Tetragonal MgInZr8Ag2 from first principles

MgInZr8Ag2 was built from MgZr4Cu (P4/mmm) by replacing 50% of the Mg by In in an ordered pattern, then replacing Cu by Ag.

How was it computed?
Structure relaxed by r2SCAN in our DFT code. Relaxed separately: the hybrid HISS (our DFT code) and PBEsol (our DFT code).

Computing times, on virtual CPUs of a shared AMD EPYC server
Method | k-points | One run
r2SCAN (our DFT code) | 7×7×7 | 86 s on 1 CPU
PBEsol (our DFT code) | 7×7×7 | 54 s on 1 CPU
r2SCAN-L (VASP) | 7×7×7 | not given
r2SCAN+SOC (our DFT code) | 7×7×7 | 2.2 min on 8 CPUs
HISS (our DFT code) | 7×7×7 | 48 s on 16 CPUs
One run is the wall time to compute the 12-atom cell from scratch, at fixed geometry with those k-points, plus any analysis of its bands, orbitals and charges, which differs between methods.

HISS tends to make a metal's bands too wide and its moments too large, so a GGA is often nearer to measurement. HISS is a doubly range-separated hybrid on PBE, with exact exchange only at middle range. The density of states is a broadened average over interpolated bands, and can be 20% or more from the value at the Fermi level itself. The k-mesh alone can make changes of about 3% in the density of states, so its trend here is hardly resolved.

Where are the atoms?
The crystal is tetragonal (I4/mmm). Its primitive cell in extended XYZ format, in Å:
12
Lattice="-3.2072 3.2072 0 -3.2072 -3.2072 0 3.2072 0 12.8496" pbc="T T T"
In 0 0 0
Mg -3.207 0 0
Ag -1.604 -1.604 6.425
Ag -1.604 1.604 6.425
Zr 0 0 4.421
Zr -3.207 0 4.436
Zr 0 0 8.413
Zr -3.207 0 8.428
Zr -1.604 -1.604 2.252
Zr -1.604 1.604 2.252
Zr -1.604 -1.604 10.597
Zr -1.604 1.604 10.597

What does the calculation predict?
Property | r2SCAN | HISS | PBEsol
Formation energy (eV/atom) | −0.138 | n/a | −0.137
Volume per atom (Å³) | 22.03 | 22.19 | 21.08
Bulk modulus (GPa) | n/a | n/a | 89
Density of states within 0.4 eV of E_F (states/eV per atom) | 0.80 | 0.49 | 0.92
Shear modulus (GPa) | n/a | n/a | 28
Debye temperature from elasticity (K) | n/a | n/a | 239

It has no band gap in r2SCAN, and the states at the Fermi level are mainly Zr d. It has none in HISS either.

What is known of its stability?
At 0 K, r2SCAN finds no imaginary vibration at the zone centre.